ScTaO4 (P-1)

The starting structure is that of HfO2 (P2_1/c), with Hf replaced by equal parts of Sc and Ta in one ordered arrangement.

How was it computed?
Structure relaxed by PBEsol in the program VASP. Also run on that structure: the hybrid HSEsol (VASP) and LAK (VASP). Relaxed separately: the machine-learned potential SevenNet-l3i5.

Computing times, on virtual CPUs of a shared Intel Xeon server
Method | k-points | One run
PBEsol (VASP) | 5×5×5 | 3.5 min on 1 CPU
LAK (VASP) | 5×5×5 | 11 min on 1 CPU
HSEsol (VASP) | 3×3×3 | 4 min on 8 CPUs
SevenNet-l3i5 | n/a | 1.2 s on 1 CPU
One run is the wall time to compute the 12-atom cell from scratch, at fixed geometry with those k-points, plus any analysis of its bands, orbitals and charges, which differs between methods.

What does the calculation predict?
Property | Method and value
Band gap (eV) | PBEsol gives 3.38, HSEsol gives 4.92, LAK gives 4.12
Formation energy (eV/atom) | PBEsol gives −3.289, SevenNet-l3i5 gives −3.166
Volume per atom (Å³) | PBEsol gives 10.82, SevenNet-l3i5 gives 11.23
Mean static permittivity | PBEsol gives 19.9
Bulk modulus (GPa) | PBEsol gives 188, SevenNet-l3i5 gives 169
Harmonic-mean electron mass (m_e) | PBEsol gives 1.464, LAK gives 1.640
Mean electronic permittivity | PBEsol gives 5.47

In PBEsol the gap is indirect; the valence edge is mainly O p; the conduction edge is mainly Ta d and Sc d.

What is known of its stability?
At 0 K, PBEsol finds no imaginary vibration at the zone centre.

Where are the atoms?
{"space_group": "P-1 (No. 2)", "abc_angstrom": [4.975, 5.113, 5.182], "angles": [90.17, 99.88, 91.01], "sites": [["O", "2i", 0.5455, 0.7549, 0.0234], ["O", "2i", 0.4329, 0.2273, 0.4771], ["O", "2i", 0.0828, 0.6695, 0.335], ["O", "2i", 0.9421, 0.1579, 0.1558], ["Sc", "2i", 0.7211, 0.4586, 0.2911], ["Ta", "2i", 0.2785, 0.9497, 0.2097]]}

Sc has 7 O at 2.06 to 2.23 Å; Ta has 7 O at 1.90 to 2.20 Å.